Relaxed structures: CaCu4P2

In CaCu4P2, every Cu atom was replaced by Li, Ag or Au. Each began in the structure of CaCu4P2, and the atoms and the lattice relaxed within its symmetry.

CaCu4P2 (R-3m), relaxed in HSE12 (our DFT code):
{"group": "R-3m", "cell": {"a": 4.05, "c": 22.299}, "sites": [["Ca", "3a", 0, 0, 0], ["Cu", "6c", 0, 0, 0.1429], ["Cu", "6c", 0, 0, 0.4295], ["P", "6c", 0, 0, 0.2492]]}

CaCu4P2 (R-3m), relaxed in AM05 (SIESTA):
{"group": "R-3m", "cell": {"a": 3.984, "c": 21.908}, "sites": [["Ca", "3a", 0, 0, 0], ["Cu", "6c", 0, 0, 0.1442], ["Cu", "6c", 0, 0, 0.435], ["P", "6c", 0, 0, 0.2505]]}

CaLi4P2 (R-3m), relaxed in r2SCAN (our DFT code):
{"group": "R-3m", "cell": {"a": 4.219, "c": 22.569}, "sites": [["Ca", "3a", 0, 0, 0], ["Li", "6c", 0, 0, 0.1368], ["Li", "6c", 0, 0, 0.4236], ["P", "6c", 0, 0, 0.2498]]}

CaLi4P2 (R-3m), relaxed in r2SCAN+SOC (our DFT code):
{"group": "R-3m", "cell": {"a": 4.219, "c": 22.566}, "sites": [["Ca", "3a", 0, 0, 0], ["Li", "6c", 0, 0, 0.1368], ["Li", "6c", 0, 0, 0.4236], ["P", "6c", 0, 0, 0.2498]]}

CaAg4P2 (R-3m), unstable to distortion according to a learned potential, relaxed in r2SCAN+SOC (our DFT code):
{"group": "R-3m", "cell": {"a": 4.435, "c": 23.172}, "sites": [["Ag", "6c", 0, 0, 0.1457], ["Ag", "6c", 0, 0, 0.4228], ["Ca", "3a", 0, 0, 0], ["P", "6c", 0, 0, 0.2591]]}

CaAu4P2 (R-3m), unstable to distortion according to a learned potential, relaxed in r2SCAN+SOC (our DFT code):
{"group": "R-3m", "cell": {"a": 4.404, "c": 23.649}, "sites": [["Au", "6c", 0, 0, 0.1497], ["Au", "6c", 0, 0, 0.4158], ["Ca", "3a", 0, 0, 0], ["P", "6c", 0, 0, 0.2569]]}

CaAu4P2 (R-3m), unstable to distortion according to a learned potential, relaxed in HSE12 (our DFT code):
{"group": "R-3m", "cell": {"a": 4.427, "c": 23.477}, "sites": [["Au", "6c", 0, 0, 0.1483], ["Au", "6c", 0, 0, 0.4163], ["Ca", "3a", 0, 0, 0], ["P", "6c", 0, 0, 0.2565]]}

CaAu4P2 (R-3m), unstable to distortion according to a learned potential, relaxed in HSE06 (our DFT code):
{"group": "R-3m", "cell": {"a": 4.428, "c": 23.488}, "sites": [["Au", "6c", 0, 0, 0.1484], ["Au", "6c", 0, 0, 0.4163], ["Ca", "3a", 0, 0, 0], ["P", "6c", 0, 0, 0.2566]]}

CaAu4P2 (R-3m), unstable to distortion according to a learned potential, relaxed in AM05 (SIESTA):
{"group": "R-3m", "cell": {"a": 4.409, "c": 22.681}, "sites": [["Au", "6c", 0, 0, 0.1462], ["Au", "6c", 0, 0, 0.4191], ["Ca", "3a", 0, 0, 0], ["P", "6c", 0, 0, 0.2592]]}
